WMoNi5Ir (Amm2)

This crystal was modelled from WMoRu5Ir (Amm2; itself made from WRu3 by substitution) by replacing Ru by Ni.

We optimised the atoms and lattice with plane-wave r2SCAN in VASP, keeping the symmetry. We then ran all-electron LDA (FLEUR) on the result. For comparison we relaxed it with PBEsol (VASP) and the machine-learned potential PET-OMat-S.

Computing times, on virtual CPUs of a shared Intel Xeon server
Method | k-points | One run
r2SCAN (VASP) | 9×8×8 | not given
r2SCAN (GPAW) | 9×8×8 | 9.4 min on 8 CPUs
PBEsol (VASP) | 9×8×8 | not given
LDA (FLEUR) | 9×8×8 | not given
SCAN (VASP) | 9×8×8 | not given
PET-OMat-S | n/a | under 1 s on 1 CPU
One run is the wall time to compute the 8-atom cell from scratch, at fixed geometry with those k-points, plus any analysis of its bands, orbitals and charges, which differs between methods.

The properties listed below are for a state with no moment on Ni. The density of states is a broadened average over interpolated bands, and can be 20% or more from the value at the Fermi level itself.

The crystal is orthorhombic, Amm2 (No. 38), with a = 4.262 Å, b = 5.153 Å, c = 8.892 Å. Its sites are Mo 2b (1/2, 0, 0.668); Ni 4e (1/2, 0.255, 0.419), 4d (0, 0.260, 0.079), 2a (0, 0, 0.833); W 2a (0, 0, 0.336); Ir 2b (1/2, 0, 0.167).

At 0 K, PET-OMat-S finds no imaginary vibration in a supercell of 64 atoms.

Method | Formation energy (eV/atom) | Volume per atom (Å³) | Bulk modulus (GPa) | Density of states at E_F (states/eV per atom)
r2SCAN | −0.079 | 12.21 | n/a | 0.73
PBEsol | −0.132 | 12.06 | n/a | 0.79
PET-OMat-S | −0.101 | 12.43 | 245 | n/a
LDA | n/a | n/a | n/a | 0.79

It has no band gap in r2SCAN.